Relaxed structures: Ga2PAs

Films of Ga2PAs with (11-20) faces were cut to different thicknesses. Each has the bulk's composition, and bare surfaces. The in-plane lattice was held at the bulk's, and all atoms relaxed.

The (11-20) surface of Ga2PAs (R3m), 4.0 Å film, relaxed in PBE (Quantum ESPRESSO):
8
Lattice="6.9736 -0.0004 0 -2.2677 6.5044 0 0 0 14.9884" pbc="T T F"
As -0.062 3.694 6.059
P 4.741 2.79 6.254
Ga 4.558 0.658 7.203
Ga 0.174 5.866 7.217
Ga 1.308 2.613 7.772
Ga 3.425 3.91 7.785
P 3.607 6.043 8.735
As 1.072 0.442 8.93

The (11-20) surface of Ga2PAs (R3m), 6.0 Å film, relaxed in PBE (Quantum ESPRESSO):
12
Lattice="6.9736 -0.0004 0 -2.2677 6.5044 0 0 0 16.9768" pbc="T T F"
As 0.003 3.432 6.215
P 4.637 2.978 6.337
Ga 0.225 5.77 6.8
Ga 4.512 0.728 6.885
As 1.077 0.491 8.488
Ga 1.143 3.108 8.488
Ga 3.614 3.54 8.488
P 3.647 6.069 8.488
Ga 4.512 0.728 10.091
Ga 0.225 5.77 10.176
P 4.637 2.978 10.64
As 0.003 3.432 10.762

The (11-20) surface of Ga2PAs (R3m), 8.0 Å film, relaxed in PBE (Quantum ESPRESSO):
16
Lattice="6.9736 -0.0004 0 -2.2677 6.5044 0 0 0 18.9653" pbc="T T F"
As -0.017 3.463 6.154
P 4.64 2.949 6.352
Ga 0.232 5.751 6.91
Ga 4.498 0.727 7.022
Ga 1.18 2.969 8.319
Ga 3.582 3.632 8.4
As 1.09 0.44 8.546
P 3.617 6.086 8.558
P 4.751 2.834 10.408
As -0.043 3.692 10.42
Ga 4.716 0.379 10.565
Ga 0.047 6.221 10.646
Ga 3.364 3.979 11.943
Ga 1.366 2.499 12.055
P 3.506 6.201 12.614
As 1.117 0.21 12.811
